Relaxed structures: TiMoS2Te2

In TiMoS2Te2, every Ti atom was replaced by V or Re. Each began in the structure of TiMoS2Te2, and the atoms and the lattice relaxed within its symmetry.

TiMoS2Te2 (P3m1), relaxed in PBE+D3(BJ) (VASP):
{"group": "P3m1", "cell": {"a": 3.395, "c": 12.766}, "sites": [["Mo", "1b", "1/3", "2/3", 0.2223], ["S", "1a", 0, 0, 0.1095], ["S", "1b", "1/3", "2/3", 0.8876], ["Te", "1a", 0, 0, 0.3706], ["Te", "1b", "1/3", "2/3", 0.6275], ["Ti", "1a", 0, 0, 0.7825]]}

ReMoS2Te2 (P3m1), relaxed in PBE+D3(BJ) (VASP):
{"group": "P3m1", "cell": {"a": 3.283, "c": 13.059}, "sites": [["Mo", "1b", "1/3", "2/3", 0.2237], ["Re", "1a", 0, 0, 0.7803], ["S", "1a", 0, 0, 0.1099], ["S", "1b", "1/3", "2/3", 0.889], ["Te", "1a", 0, 0, 0.3719], ["Te", "1b", "1/3", "2/3", 0.6252]]}
